Relaxed structures: NaAgO2

Shear strain was applied to NaAgO2 between [010] and [100]. The strain is the decrease of the right angle between them, in hundredths of a radian. Indices refer to the conventional cell of the ordered crystal (C2/m). Only the atoms relaxed in the strained cells.

NaAgO2 (C2/m), +1.5% shear strain between [010] and [100], relaxed in PBEsol (VASP):
{"group": "P-1", "cell": {"a": 2.977, "b": 3.537, "c": 5.607, "alpha": 82.43, "beta": 74.63, "gamma": 65.98}, "sites": [["Ag", "1a", 0, 0, 0], ["Na", "1g", 0, 0.5, 0.5], ["O", "2i", 0.4222, 0.9107, 0.2432]]}

NaAgO2 (C2/m), +3% shear strain between [010] and [100], relaxed in PBEsol (VASP):
{"group": "P-1", "cell": {"a": 2.977, "b": 3.517, "c": 5.607, "alpha": 82.6, "beta": 74.65, "gamma": 66.69}, "sites": [["Ag", "1a", 0, 0, 0], ["Na", "1g", 0, 0.5, 0.5], ["O", "2i", 0.4212, 0.9111, 0.2432]]}

NaAgO2 (C2/m), +4.5% shear strain between [010] and [100], relaxed in PBEsol (VASP):
{"group": "P-1", "cell": {"a": 2.977, "b": 3.497, "c": 5.606, "alpha": 82.78, "beta": 74.67, "gamma": 67.41}, "sites": [["Ag", "1a", 0, 0, 0], ["Na", "1g", 0, 0.5, 0.5], ["O", "2i", 0.42, 0.9117, 0.2432]]}
